Relaxed structures: CaScPt2Al

One point defect at a time was put into CaScPt2Al: Al-on-Ca antisite; Al-on-Sc antisite; H interstitial. The perfect cell has 25 atoms. Its lattice was held, and the atoms relaxed.

A neutral Al-on-Ca antisite in CaScPt2Al (I-4m2), 25-atom cell, relaxed in r2SCAN:
25
Lattice="-2.0941 6.2822 -5.8182 6.2822 2.0941 -5.8182 -6.2822 -2.0941 -5.8182" pbc="T T T"
Sc -0.061 6.26 -14.702
Al -2.043 4.117 -14.495
Pt -2.025 6.286 -12.965
Ca -4.078 4.174 -11.619
Ca 0.041 4.231 -11.641
Pt -6.267 1.975 -10.272
Pt 2.081 2.152 -10.339
Pt -2.073 6.283 -10.302
Pt 2.22 6.309 -10.338
Pt -1.991 2.119 -10.248
Sc -1.968 0.01 -8.769
Al 0.115 6.293 -8.792
Al -4.149 2.091 -8.742
Al 0.035 2.165 -8.657
Sc 2.126 4.197 -8.712
Sc -2.059 4.283 -8.618
Pt -4.061 -0.018 -7.18
Pt -4.242 4.232 -7.221
Pt 4.213 4.113 -7.117
Pt 0.074 4.266 -7.106
Al 5.241 2.068 -5.928
Ca -2.092 2.074 -5.809
Ca 1.995 2.096 -5.804
Al -2.127 -0.012 -2.99
Sc 0.054 1.991 -2.789

A neutral Al-on-Ca antisite in CaScPt2Al (I-4m2), 25-atom cell, relaxed in PBEsol:
25
Lattice="-2.0797 6.2391 -5.7876 6.2391 2.0797 -5.7876 -6.2391 -2.0797 -5.7876" pbc="T T T"
Sc -0.069 6.22 -14.619
Al -2.035 4.09 -14.408
Pt -2.017 6.24 -12.889
Ca -4.068 4.141 -11.558
Ca 0.038 4.2 -11.586
Pt 2.03 2.13 -10.293
Pt -2.06 6.24 -10.258
Pt 2.212 6.265 -10.291
Pt -6.241 1.968 -10.222
Pt -1.98 2.106 -10.2
Al 0.103 6.25 -8.751
Sc -1.962 0.009 -8.718
Al -4.129 2.076 -8.692
Sc 2.103 4.168 -8.669
Al 0.029 2.151 -8.598
Sc -2.054 4.253 -8.579
Pt -4.215 4.217 -7.173
Pt -4.052 -0.03 -7.136
Pt 4.181 4.062 -7.072
Pt 0.056 4.254 -7.064
Al 5.374 2.056 -5.875
Ca -2.082 2.058 -5.787
Ca 2.019 2.09 -5.774
Al -2.123 -0.009 -2.991
Sc 0.046 1.979 -2.787

A neutral Al-on-Sc antisite in CaScPt2Al (I-4m2), 25-atom cell, relaxed in r2SCAN:
{"group": "I-4", "cell": {"a": 9.365, "c": 11.636}, "sites": [["Al", "2c", 0, 0.5, 0.25], ["Al", "2d", 0, 0.5, 0.75], ["Al", "8g", 0.0983, 0.7935, 0.7504], ["Ca", "2b", 0, 0, 0.5], ["Ca", "8g", 0.0995, 0.3024, 0.9968], ["Pt", "4e", 0, 0, 0.1151], ["Pt", "8g", 0.0969, 0.3059, 0.6189], ["Pt", "8g", 0.105, 0.3, 0.3865], ["Sc", "8g", 0.0961, 0.8007, 0.2533]]}

A neutral Al-on-Sc antisite in CaScPt2Al (I-4m2), 25-atom cell, relaxed in PBEsol:
{"group": "I-4", "cell": {"a": 9.301, "c": 11.575}, "sites": [["Al", "2c", 0, 0.5, 0.25], ["Al", "2d", 0, 0.5, 0.75], ["Al", "8g", 0.0986, 0.7945, 0.7504], ["Ca", "2b", 0, 0, 0.5], ["Ca", "8g", 0.0995, 0.3019, 0.9971], ["Pt", "4e", 0, 0, 0.1148], ["Pt", "8g", 0.0969, 0.3058, 0.6179], ["Pt", "8g", 0.1046, 0.3001, 0.387], ["Sc", "8g", 0.0967, 0.8007, 0.2533]]}

A neutral H interstitial in CaScPt2Al (I-4m2), 25-atom cell, relaxed in r2SCAN:
26
Lattice="-2.0941 6.2822 -5.8182 6.2822 2.0941 -5.8182 -6.2822 -2.0941 -5.8182" pbc="T T T"
Al -2.185 4.187 -14.567
Sc -0.088 6.279 -14.543
Ca -0.093 4.21 -11.669
Ca -4.286 4.182 -11.632
Pt -6.373 2.089 -10.312
Pt -2.174 2.116 -10.337
Pt 1.962 2.094 -10.299
Pt 2.01 6.262 -10.335
Sc -2.202 0 -8.813
Al -4.271 2.1 -8.757
Al -0.098 2.091 -8.738
Sc -2.174 4.187 -8.727
Sc 1.997 4.184 -8.735
Al -0.078 6.277 -8.734
Pt -4.267 0.007 -7.173
Pt -0.121 -0.007 -7.169
Pt -4.258 4.184 -7.169
Pt 4.083 4.193 -7.167
Pt -0.086 4.185 -7.148
H -1.95 0.001 -6.8
Ca 1.984 2.054 -5.859
Ca -2.178 2.1 -5.809
Ca 6.209 2.111 -5.843
Pt -0.042 0.004 -4.455
Al -2.183 0.004 -2.926
Sc -0.078 2.102 -2.884

A neutral H interstitial in CaScPt2Al (I-4m2), 25-atom cell, relaxed in PBEsol:
26
Lattice="-2.0797 6.2391 -5.7876 6.2391 2.0797 -5.7876 -6.2391 -2.0797 -5.7876" pbc="T T T"
Al -2.174 4.153 -14.488
Sc -0.096 6.234 -14.454
Ca -4.256 4.139 -11.564
Ca -0.087 4.171 -11.607
Pt -6.325 2.077 -10.253
Pt -2.155 2.11 -10.293
Pt 1.993 6.21 -10.292
Pt 1.953 2.075 -10.246
Sc -2.175 0 -8.792
Al -4.232 2.089 -8.705
Al -0.099 2.078 -8.687
Sc -2.152 4.166 -8.684
Sc 1.983 4.15 -8.688
Al -0.069 6.236 -8.685
Pt -4.199 0.007 -7.126
Pt -0.143 -0.007 -7.122
Pt -4.228 4.162 -7.131
Pt -0.083 4.157 -7.102
Pt 4.059 4.158 -7.13
H -2.029 0 -6.769
Ca 1.97 2.048 -5.825
Ca -2.157 2.1 -5.774
Ca 6.177 2.099 -5.817
Pt -0.042 0.008 -4.444
Al -2.165 0.002 -2.918
Sc -0.065 2.087 -2.864
